Relaxed structures: CoAuSn8

In CoAuSn8, every Au atom was replaced by Ni, Cu or Ag. Each began in the structure of CoAuSn8, and the atoms and the lattice relaxed within its symmetry.

CoNiSn8 (C222), relaxed in PBE (SIESTA):
{"group": "C222", "cell": {"a": 6.355, "b": 11.809, "c": 6.253}, "sites": [["Co", "2c", 0, 0.5, 0.5], ["Ni", "2a", 0, 0, 0], ["Sn", "8l", 0.1804, 0.3743, 0.1841], ["Sn", "8l", 0.1856, 0.1242, 0.6816]]}

CoCuSn8 (C222), relaxed in PBE (SIESTA):
{"group": "C222", "cell": {"a": 6.434, "b": 11.71, "c": 6.414}, "sites": [["Co", "2c", 0, 0.5, 0.5], ["Cu", "2a", 0, 0, 0], ["Sn", "8l", 0.1663, 0.3738, 0.1832], ["Sn", "8l", 0.1827, 0.1228, 0.6697]]}

CoAgSn8 (C222), relaxed in r2SCAN (VASP):
{"group": "C222", "cell": {"a": 6.465, "b": 11.47, "c": 6.432}, "sites": [["Ag", "2a", 0, 0, 0], ["Co", "2c", 0, 0.5, 0.5], ["Sn", "8l", 0.1536, 0.3724, 0.1842], ["Sn", "8l", 0.1864, 0.1224, 0.6551]]}

CoAgSn8 (C222), relaxed in PBE (SIESTA):
{"group": "C222", "cell": {"a": 6.59, "b": 11.637, "c": 6.566}, "sites": [["Ag", "2a", 0, 0, 0], ["Co", "2c", 0, 0.5, 0.5], ["Sn", "8l", 0.1508, 0.3717, 0.1852], ["Sn", "8l", 0.1848, 0.1223, 0.6553]]}

CoCuSn8 (C222), held on the lattice of CoAuSn8, relaxed in PBE (SIESTA):
{"group": "C222", "cell": {"a": 6.558, "b": 11.602, "c": 6.552}, "sites": [["Co", "2c", 0, 0.5, 0.5], ["Cu", "2a", 0, 0, 0], ["Sn", "8l", 0.1623, 0.3747, 0.1824], ["Sn", "8l", 0.1818, 0.1212, 0.6665]]}
